Relaxed structures: Ta6W5Al

Films of Ta6W5Al with (001) faces were cut to different thicknesses. Each has the bulk's composition, and bare surfaces. Indices refer to the conventional cell of the ordered crystal (Immm). On the cubic axes of the simpler crystal in which Al and W aren't told apart, (001) is of the type {110}. The in-plane lattice was held at the bulk's, and all atoms relaxed.

The (001) surface of Ta6W5Al (Immm), 6.8 Å film, relaxed in r2SCAN:
12
Lattice="4.5479 0.0008 0 -0.0011 6.4575 0 0 0 17.5909" pbc="T T F"
Ta 0 1.66 6.529
W 2.273 3.229 6.543
Ta -0.001 4.797 6.529
W 2.274 0 6.672
Al 0 0 8.795
Ta 2.274 1.634 8.795
W -0.001 3.229 8.795
Ta 2.273 4.824 8.795
W 2.274 0 10.919
W 2.273 3.229 11.048
Ta 0 1.66 11.062
Ta -0.001 4.797 11.062

The (001) surface of Ta6W5Al (Immm), 6.8 Å film, relaxed in PBEsol:
12
Lattice="4.5227 0.0008 0 -0.0011 6.43 0 0 0 17.5909" pbc="T T F"
Ta 0 1.652 6.542
Ta -0.001 4.778 6.542
W 2.261 3.215 6.558
W 2.261 0 6.689
Al 0 0 8.795
Ta 2.261 1.632 8.795
W -0.001 3.215 8.795
Ta 2.261 4.799 8.795
W 2.261 0 10.902
Ta 0 1.652 11.049
W 2.261 3.215 11.033
Ta -0.001 4.778 11.049

The (001) surface of Ta6W5Al (Immm), 6.8 Å film, relaxed in r2SCAN+rVV10:
12
Lattice="4.537 0.0008 0 -0.0011 6.4418 0 0 0 17.5909" pbc="T T F"
Ta 0 1.655 6.531
W 2.268 3.221 6.545
Ta -0.001 4.787 6.531
W 2.269 0 6.674
Al 0 0 8.795
Ta 2.268 1.631 8.795
W -0.001 3.221 8.795
Ta 2.268 4.812 8.795
W 2.269 0 10.917
W 2.268 3.221 11.046
Ta 0 1.655 11.06
Ta -0.001 4.787 11.06

The (001) surface of Ta6W5Al (Immm), 13.6 Å film, relaxed in r2SCAN:
24
Lattice="4.5479 0.0008 0 -0.0011 6.4575 0 0 0 24.4092" pbc="T T F"
Ta 0 1.66 6.517
W 2.273 3.229 6.504
Ta -0.001 4.798 6.517
W 2.274 0 6.652
Al 0 0 8.788
Ta 2.274 1.649 8.754
W -0.001 3.229 8.759
Ta 2.273 4.81 8.754
W 2.274 0 10.974
Ta 0 1.628 11.082
W 2.273 3.229 11.073
Ta -0.001 4.83 11.082
W 0 0 13.337
Ta 2.274 1.602 13.328
Ta 2.273 4.857 13.328
W -0.001 3.229 13.435
W 2.274 0 15.65
Al 2.273 3.229 15.621
Ta 0 1.581 15.655
Ta -0.001 4.877 15.655
W -0.001 3.229 17.758
W 0 0 17.905
Ta 2.274 1.569 17.892
Ta 2.273 4.889 17.892

The (001) surface of Ta6W5Al (Immm), 13.6 Å film, relaxed in PBEsol:
24
Lattice="4.5227 0.0008 0 -0.0011 6.43 0 0 0 24.4092" pbc="T T F"
Ta 0 1.654 6.548
W 2.261 3.215 6.544
Ta -0.001 4.776 6.548
W 2.261 0 6.692
Al 0 0 8.803
Ta 2.261 1.644 8.776
W -0.001 3.215 8.783
Ta 2.261 4.787 8.776
W 2.261 0 10.985
Ta 0 1.621 11.087
W 2.261 3.215 11.081
Ta -0.001 4.809 11.087
W 0 0 13.328
Ta 2.261 1.594 13.322
Ta 2.261 4.837 13.322
W -0.001 3.215 13.425
W 2.261 0 15.627
Ta 0 1.571 15.633
Al 2.261 3.215 15.606
Ta -0.001 4.859 15.633
W -0.001 3.215 17.717
W 0 0 17.866
Ta 2.261 1.562 17.862
Ta 2.261 4.869 17.862

The (001) surface of Ta6W5Al (Immm), 13.6 Å film, relaxed in r2SCAN+rVV10:
24
Lattice="4.537 0.0008 0 -0.0011 6.4418 0 0 0 24.4092" pbc="T T F"
Ta 0 1.655 6.528
W 2.268 3.221 6.515
Ta -0.001 4.787 6.528
W 2.269 0 6.662
Al 0 0 8.796
Ta 2.268 1.645 8.764
W -0.001 3.221 8.769
Ta 2.268 4.798 8.764
W 2.269 0 10.978
Ta 0 1.624 11.084
W 2.268 3.221 11.076
Ta -0.001 4.818 11.084
W 0 0 13.333
Ta 2.268 1.598 13.325
Ta 2.268 4.845 13.325
W -0.001 3.221 13.431
W 2.269 0 15.641
Ta 0 1.577 15.645
Al 2.268 3.221 15.614
Ta -0.001 4.865 15.645
W -0.001 3.221 17.747
W 0 0 17.895
Ta 2.268 1.567 17.882
Ta 2.268 4.876 17.882

The (001) surface of Ta6W5Al (Immm), 20.5 Å film, relaxed in r2SCAN:
36
Lattice="4.5479 0.0008 0 -0.0011 6.4575 0 0 0 31.2276" pbc="T T F"
Ta 0 1.659 6.496
W 2.273 3.229 6.483
Ta -0.001 4.798 6.496
W 2.274 0 6.632
Ta 2.274 1.647 8.733
W -0.001 3.229 8.736
Ta 2.273 4.812 8.733
Al 0 0 8.768
W 2.274 0 10.95
W 2.273 3.229 11.04
Ta 0 1.63 11.061
Ta -0.001 4.827 11.061
W 0 0 13.299
Ta 2.274 1.599 13.31
Ta 2.273 4.859 13.31
W -0.001 3.229 13.403
W 2.274 0 15.614
Ta 0 1.568 15.614
Al 2.273 3.229 15.614
Ta -0.001 4.889 15.614
W -0.001 3.229 17.824
W 0 0 17.928
Ta 2.274 1.599 17.918
Ta 2.273 4.859 17.918
Ta 0 1.63 20.167
W 2.273 3.229 20.187
Ta -0.001 4.827 20.167
W 2.274 0 20.278
Al 0 0 22.46
Ta 2.274 1.647 22.494
W -0.001 3.229 22.491
Ta 2.273 4.812 22.494
W 2.274 0 24.595
Ta 0 1.659 24.732
W 2.273 3.229 24.744
Ta -0.001 4.798 24.732

The (001) surface of Ta6W5Al (Immm), 20.5 Å film, relaxed in PBEsol:
36
Lattice="4.5227 0.0008 0 -0.0011 6.43 0 0 0 31.2276" pbc="T T F"
Ta 0 1.654 6.547
W 2.261 3.215 6.542
Ta -0.001 4.776 6.547
W 2.261 0 6.692
Al 0 0 8.803
Ta 2.261 1.643 8.779
W -0.001 3.215 8.782
Ta 2.261 4.788 8.779
W 2.261 0 10.981
Ta 0 1.625 11.088
W 2.261 3.215 11.073
Ta -0.001 4.805 11.088
W 0 0 13.312
Ta 2.261 1.592 13.323
Ta 2.261 4.839 13.323
W -0.001 3.215 13.417
W 2.261 0 15.614
Ta 0 1.561 15.614
Al 2.261 3.215 15.614
Ta -0.001 4.869 15.614
W -0.001 3.215 17.811
W 0 0 17.916
Ta 2.261 1.592 17.905
Ta 2.261 4.839 17.905
Ta 0 1.625 20.14
Ta -0.001 4.805 20.14
W 2.261 0 20.246
W 2.261 3.215 20.155
Al 0 0 22.424
Ta 2.261 1.643 22.449
W -0.001 3.215 22.446
Ta 2.261 4.788 22.449
W 2.261 0 24.536
Ta 0 1.654 24.68
W 2.261 3.215 24.686
Ta -0.001 4.776 24.68

The (001) surface of Ta6W5Al (Immm), 20.5 Å film, relaxed in r2SCAN+rVV10:
36
Lattice="4.537 0.0008 0 -0.0011 6.4418 0 0 0 31.2276" pbc="T T F"
Ta 0 1.654 6.515
W 2.268 3.221 6.504
Ta -0.001 4.788 6.515
W 2.269 0 6.652
Al 0 0 8.784
Ta 2.268 1.643 8.753
W -0.001 3.221 8.755
Ta 2.268 4.8 8.753
W 2.269 0 10.964
Ta 0 1.626 11.073
W 2.268 3.221 11.054
Ta -0.001 4.816 11.073
W 0 0 13.306
Ta 2.268 1.596 13.316
Ta 2.268 4.847 13.316
W -0.001 3.221 13.409
W 2.269 0 15.614
Ta 0 1.565 15.614
Al 2.268 3.221 15.614
Ta -0.001 4.876 15.614
W -0.001 3.221 17.819
W 0 0 17.921
Ta 2.268 1.596 17.911
Ta 2.268 4.847 17.911
Ta 0 1.626 20.155
W 2.268 3.221 20.174
Ta -0.001 4.816 20.155
W 2.269 0 20.264
Al 0 0 22.443
Ta 2.268 1.643 22.475
W -0.001 3.221 22.472
Ta 2.268 4.8 22.475
W 2.269 0 24.576
Ta 0 1.654 24.712
W 2.268 3.221 24.724
Ta -0.001 4.788 24.712
